Relaxed structures: Sc3As2S

In Sc3As2S, every As atom was replaced by N, Sb or Bi. Each began in the structure of Sc3As2S, and the atoms and the lattice relaxed within its symmetry.

Sc3As2S (Immm), relaxed in SOGGA11 (VASP):
{"group": "Immm", "cell": {"a": 3.838, "b": 5.432, "c": 11.501}, "sites": [["As", "4j", 0, 0.5, 0.3326], ["S", "2d", 0, 0.5, 0], ["Sc", "2a", 0, 0, 0], ["Sc", "4i", 0, 0, 0.336]]}

Sc3As2S (Immm), relaxed in LDA (CP2K):
{"group": "Immm", "cell": {"a": 3.728, "b": 5.279, "c": 11.188}, "sites": [["As", "4j", 0, 0.5, 0.3326], ["S", "2d", 0, 0.5, 0], ["Sc", "2a", 0, 0, 0], ["Sc", "4i", 0, 0, 0.3358]]}

Sc3N2S (Immm), relaxed in r2SCAN (our DFT code):
{"group": "Immm", "cell": {"a": 3.285, "b": 4.859, "c": 10.103}, "sites": [["N", "4j", 0, 0.5, 0.3338], ["S", "2d", 0, 0.5, 0], ["Sc", "2a", 0, 0, 0], ["Sc", "4i", 0, 0, 0.307]]}

Sc3N2S (Immm), relaxed in PBEsol (our DFT code):
{"group": "Immm", "cell": {"a": 3.258, "b": 4.81, "c": 10.019}, "sites": [["N", "4j", 0, 0.5, 0.3342], ["S", "2d", 0, 0.5, 0], ["Sc", "2a", 0, 0, 0], ["Sc", "4i", 0, 0, 0.3078]]}

Sc3N2S (Immm), relaxed in SOGGA11 (VASP):
{"group": "Immm", "cell": {"a": 3.288, "b": 4.866, "c": 10.133}, "sites": [["N", "4j", 0, 0.5, 0.3343], ["S", "2d", 0, 0.5, 0], ["Sc", "2a", 0, 0, 0], ["Sc", "4i", 0, 0, 0.3075]]}

Sc3N2S (Immm), relaxed in HSE06 (our DFT code):
{"group": "Immm", "cell": {"a": 3.272, "b": 4.854, "c": 10.063}, "sites": [["N", "4j", 0, 0.5, 0.3342], ["S", "2d", 0, 0.5, 0], ["Sc", "2a", 0, 0, 0], ["Sc", "4i", 0, 0, 0.307]]}

Sc3Sb2S (Immm), relaxed in PBEsol (our DFT code):
{"group": "Immm", "cell": {"a": 3.89, "b": 5.649, "c": 11.982}, "sites": [["S", "2d", 0, 0.5, 0], ["Sb", "4j", 0, 0.5, 0.3264], ["Sc", "2a", 0, 0, 0], ["Sc", "4i", 0, 0, 0.3531]]}

Sc3Sb2S (Immm), relaxed in SOGGA11 (VASP):
{"group": "Immm", "cell": {"a": 3.976, "b": 5.774, "c": 12.223}, "sites": [["S", "2d", 0, 0.5, 0], ["Sb", "4j", 0, 0.5, 0.3267], ["Sc", "2a", 0, 0, 0], ["Sc", "4i", 0, 0, 0.3528]]}

Sc3Sb2S (Immm), relaxed in HSE06 (our DFT code):
{"group": "Immm", "cell": {"a": 3.949, "b": 5.707, "c": 12.043}, "sites": [["S", "2d", 0, 0.5, 0], ["Sb", "4j", 0, 0.5, 0.3276], ["Sc", "2a", 0, 0, 0], ["Sc", "4i", 0, 0, 0.3507]]}

Sc3Bi2S (Immm), relaxed in PBEsol (our DFT code):
{"group": "Immm", "cell": {"a": 3.911, "b": 5.751, "c": 12.293}, "sites": [["Bi", "4j", 0, 0.5, 0.3236], ["S", "2d", 0, 0.5, 0], ["Sc", "2a", 0, 0, 0], ["Sc", "4i", 0, 0, 0.3607]]}

Sc3Bi2S (Immm), relaxed in SOGGA11 (VASP):
{"group": "Immm", "cell": {"a": 3.987, "b": 5.855, "c": 12.462}, "sites": [["Bi", "4j", 0, 0.5, 0.3244], ["S", "2d", 0, 0.5, 0], ["Sc", "2a", 0, 0, 0], ["Sc", "4i", 0, 0, 0.3584]]}

Sc3Bi2S (Immm), relaxed in HSE06 (our DFT code):
{"group": "Immm", "cell": {"a": 3.98, "b": 5.807, "c": 12.304}, "sites": [["Bi", "4j", 0, 0.5, 0.3253], ["S", "2d", 0, 0.5, 0], ["Sc", "2a", 0, 0, 0], ["Sc", "4i", 0, 0, 0.3583]]}

Sc3Bi2S (Immm), relaxed in LDA (CP2K):
{"group": "Immm", "cell": {"a": 3.883, "b": 5.684, "c": 12.12}, "sites": [["Bi", "4j", 0, 0.5, 0.3246], ["S", "2d", 0, 0.5, 0], ["Sc", "2a", 0, 0, 0], ["Sc", "4i", 0, 0, 0.3595]]}

Sc3Sb2S (Immm), held on the lattice of Sc3As2S, relaxed in r2SCAN (our DFT code):
{"group": "Immm", "cell": {"a": 3.811, "b": 5.394, "c": 11.435}, "sites": [["S", "2d", 0, 0.5, 0], ["Sb", "4j", 0, 0.5, 0.3261], ["Sc", "2a", 0, 0, 0], ["Sc", "4i", 0, 0, 0.3523]]}

Sc3Sb2S (Immm), held on the lattice of Sc3As2S, relaxed in PBEsol (our DFT code):
{"group": "Immm", "cell": {"a": 3.765, "b": 5.333, "c": 11.298}, "sites": [["S", "2d", 0, 0.5, 0], ["Sb", "4j", 0, 0.5, 0.3248], ["Sc", "2a", 0, 0, 0], ["Sc", "4i", 0, 0, 0.3542]]}

Sc3Sb2S (Immm), held on the lattice of Sc3As2S, relaxed in SOGGA11 (VASP):
{"group": "Immm", "cell": {"a": 3.838, "b": 5.432, "c": 11.501}, "sites": [["S", "2d", 0, 0.5, 0], ["Sb", "4j", 0, 0.5, 0.3252], ["Sc", "2a", 0, 0, 0], ["Sc", "4i", 0, 0, 0.3538]]}

Sc3Sb2S (Immm), held on the lattice of Sc3As2S, relaxed in HSE06 (our DFT code):
{"group": "Immm", "cell": {"a": 3.804, "b": 5.38, "c": 11.402}, "sites": [["S", "2d", 0, 0.5, 0], ["Sb", "4j", 0, 0.5, 0.3259], ["Sc", "2a", 0, 0, 0], ["Sc", "4i", 0, 0, 0.3525]]}
